Relaxed structures: Zr2VS4Te2

One point defect at a time was put into Zr2VS4Te2: V-on-Zr antisite (4-fold site); H interstitial; Li interstitial. The perfect cell has 27 atoms. Its lattice was held, and the atoms relaxed.

Zr2VS4Te2 (Cm), spin-polarized, relaxed in r2SCAN+D3(BJ):
{"group": "Cm", "cell": {"a": 14.164, "b": 3.6, "c": 9.58, "beta": 111.9}, "sites": [["S", "2a", 0.0219, 0.5, 0.8212], ["S", "2a", 0.1541, 0, 0.5195], ["S", "2a", 0.1835, 0, 0.162], ["S", "2a", 0.3082, 0.5, 0.8186], ["Te", "2a", 0.387, 0.5, 0.4917], ["Te", "2a", 0.4453, 0, 0.1868], ["V", "2a", 0.3333, 0, 0.6751], ["Zr", "2a", 0.1692, 0.5, 0.3435], ["Zr", "2a", 0.4974, 0.5, 0.9814]]}

Zr2VS4Te2 (Cm), spin-polarized, relaxed in rVV10:
{"group": "Cm", "cell": {"a": 14.092, "b": 3.661, "c": 9.545, "beta": 111.4}, "sites": [["S", "2a", 0.0233, 0.5, 0.8195], ["S", "2a", 0.1527, 0, 0.5211], ["S", "2a", 0.1855, 0, 0.1614], ["S", "2a", 0.3062, 0.5, 0.8176], ["Te", "2a", 0.3888, 0.5, 0.4924], ["Te", "2a", 0.4433, 0, 0.1876], ["V", "2a", 0.3332, 0, 0.6749], ["Zr", "2a", 0.1689, 0.5, 0.3435], ["Zr", "2a", 0.498, 0.5, 0.982]]}

A neutral V-on-Zr antisite (4-fold site) in Zr2VS4Te2 (Cm), 27-atom cell, spin-polarized, relaxed in r2SCAN+D3(BJ):
27
Lattice="-7.0669 -5.3996 0.4597 7.0669 -5.3996 -0.4597 -2.9894 0 9.1016" pbc="T T T"
Zr 0.011 -7.238 0.138
Zr 0.011 -3.561 0.138
V -6.978 -5.4 0.767
S 2.157 -7.229 1.482
S 2.157 -3.57 1.482
S -0.799 -9.121 1.601
S -0.81 -5.4 1.6
S -0.799 -1.678 1.601
S -4.868 -5.4 1.843
V 1.395 -5.4 2.8
V -5.738 -7.109 3.158
V -5.738 -3.69 3.158
S 3.406 -5.4 4.079
S -3.678 -7.209 4.519
Te 0.061 -7.225 4.497
S -3.678 -3.591 4.519
Te 0.061 -3.575 4.497
Te -7.016 -5.4 4.952
Zr 2.668 -7.191 5.719
Zr 2.668 -3.608 5.719
Zr -4.361 -5.4 6.118
Te -1.652 -5.4 7.35
Te -1.687 -9.113 7.413
Te -1.687 -1.687 7.413
S 2.156 -5.4 7.463
S -5.102 -7.194 7.823
S -5.102 -3.605 7.823

A neutral V-on-Zr antisite (4-fold site) in Zr2VS4Te2 (Cm), 27-atom cell, spin-polarized, relaxed in rVV10:
27
Lattice="-7.0331 -5.4908 0.4285 7.0331 -5.4908 -0.4285 -2.9363 0 9.0819" pbc="T T T"
Zr -0.016 -7.364 0.134
Zr -0.016 -3.618 0.134
V -6.916 -5.491 0.726
S 2.157 -7.378 1.548
S 2.157 -3.603 1.548
S -0.821 -9.291 1.6
S -0.803 -5.491 1.63
S -0.821 -1.69 1.6
S -4.782 -5.491 1.777
V 1.454 -5.491 2.713
V -5.733 -7.155 3.15
V -5.733 -3.827 3.15
S 3.452 -5.491 4.072
S -3.615 -7.315 4.488
Te 0.068 -7.325 4.48
S -3.615 -3.667 4.488
Te 0.068 -3.657 4.48
Te -6.998 -5.491 4.955
Zr 2.67 -7.315 5.714
Zr 2.67 -3.666 5.714
Zr -4.301 -5.491 6.086
Te -1.582 -5.491 7.346
Te -1.611 -9.225 7.4
Te -1.611 -1.756 7.4
S 2.167 -5.491 7.46
S -5.078 -7.316 7.81
S -5.078 -3.665 7.81

A neutral H interstitial in Zr2VS4Te2 (Cm), 27-atom cell, spin-polarized, relaxed in r2SCAN+D3(BJ):
28
Lattice="-7.0669 -5.3996 0.4597 7.0669 -5.3996 -0.4597 -2.9894 0 9.1016" pbc="T T T"
Zr -0.07 -3.642 0.036
Zr 0.035 -7.246 0.141
Zr -7.032 -5.438 0.601
H 3.338 -3.642 1.081
S 2.25 -7.282 1.449
S -0.829 -9.042 1.62
S 2.098 -3.642 1.616
S -0.73 -5.443 1.651
S -0.73 -1.841 1.651
S -4.817 -5.402 1.909
V 1.43 -5.688 2.892
V -5.694 -3.642 3.278
V -5.637 -6.997 3.351
S 3.49 -5.451 4.081
Te 0.17 -3.642 4.446
S -3.577 -7.233 4.54
S -3.566 -3.642 4.523
Te 0.075 -7.288 4.571
Te -6.992 -5.396 5.031
Zr 2.705 -3.642 5.707
Zr -4.341 -5.433 6.097
Zr -4.341 -1.851 6.097
Te -1.641 -9.042 7.332
Te -1.64 -5.423 7.339
Te -1.64 -1.861 7.339
S 1.997 -5.453 7.354
S -5.07 -7.231 7.813
S -5.125 -3.642 7.804

A neutral H interstitial in Zr2VS4Te2 (Cm), 27-atom cell, spin-polarized, relaxed in rVV10:
28
Lattice="-7.0331 -5.4908 0.4285 7.0331 -5.4908 -0.4285 -2.9363 0 9.0819" pbc="T T T"
Zr -0.083 -3.704 0.033
Zr 0.023 -7.364 0.145
Zr -7.01 -5.534 0.573
H 3.365 -3.704 1.103
S 2.275 -7.416 1.454
S -0.839 -9.195 1.64
S 2.105 -3.704 1.63
S -0.751 -5.534 1.657
S -0.751 -1.873 1.657
S -4.758 -5.483 1.882
V 1.441 -5.812 2.904
V -5.592 -7.086 3.333
V -5.648 -3.704 3.26
S 3.521 -5.546 4.071
S -3.512 -7.353 4.499
S -3.51 -3.704 4.482
Te 0.151 -3.704 4.454
Te 0.064 -7.401 4.568
Te -6.969 -5.497 4.997
Zr 2.714 -3.704 5.704
Zr -4.284 -5.53 6.072
Zr -4.284 -1.878 6.072
Te -1.574 -9.195 7.319
Te -1.566 -5.518 7.321
Te -1.566 -1.889 7.321
S 1.991 -5.544 7.36
S -5.042 -7.354 7.789
S -5.1 -3.704 7.768

A neutral Li interstitial in Zr2VS4Te2 (Cm), 27-atom cell, spin-polarized, relaxed in r2SCAN+D3(BJ):
28
Lattice="-7.0669 -5.3996 0.4597 7.0669 -5.3996 -0.4597 -2.9894 0 9.1016" pbc="T T T"
Zr -0.023 -7.191 0.137
Zr -0.023 -3.609 0.137
Zr -7.001 -5.4 0.552
S 2.169 -7.185 1.438
S 2.169 -3.614 1.438
S -0.864 -9.026 1.603
S -0.897 -5.4 1.603
Li 4.214 -5.4 1.611
S -0.864 -1.773 1.603
S -4.874 -5.4 1.925
V 1.291 -5.4 2.818
V -5.695 -7.182 3.271
V -5.695 -3.617 3.271
S 3.448 -5.4 4.015
S -3.599 -7.208 4.486
Te 0.076 -7.21 4.512
S -3.599 -3.591 4.486
Te 0.076 -3.589 4.512
Te -6.979 -5.4 4.979
Zr 2.714 -7.216 5.649
Zr 2.714 -3.583 5.649
Zr -4.338 -5.4 6.088
Te -1.658 -8.978 7.312
Te -1.669 -5.4 7.332
S 1.988 -5.4 7.314
Te -1.658 -1.822 7.312
S -5.099 -7.195 7.759
S -5.099 -3.604 7.759

A neutral Li interstitial in Zr2VS4Te2 (Cm), 27-atom cell, spin-polarized, relaxed in rVV10:
28
Lattice="-7.0331 -5.4908 0.4285 7.0331 -5.4908 -0.4285 -2.9363 0 9.0819" pbc="T T T"
Zr -0.024 -7.314 0.144
Zr -0.024 -3.667 0.144
Zr -6.958 -5.491 0.522
S 2.191 -7.303 1.446
S 2.191 -3.678 1.446
S -0.872 -9.181 1.612
S -0.913 -5.491 1.617
Li 4.189 -5.491 1.59
S -0.872 -1.8 1.612
S -4.804 -5.491 1.902
V 1.281 -5.491 2.843
V -5.645 -7.302 3.242
V -5.645 -3.68 3.242
S 3.46 -5.491 4.016
S -3.541 -7.334 4.45
Te 0.06 -7.337 4.509
S -3.541 -3.647 4.45
Te 0.06 -3.645 4.509
Te -6.952 -5.491 4.939
Zr 2.723 -7.338 5.663
Zr 2.723 -3.644 5.663
Zr -4.288 -5.491 6.064
Te -1.585 -9.13 7.287
Te -1.594 -5.491 7.308
S 1.986 -5.491 7.331
Te -1.585 -1.852 7.287
S -5.069 -7.313 7.739
S -5.069 -3.668 7.739
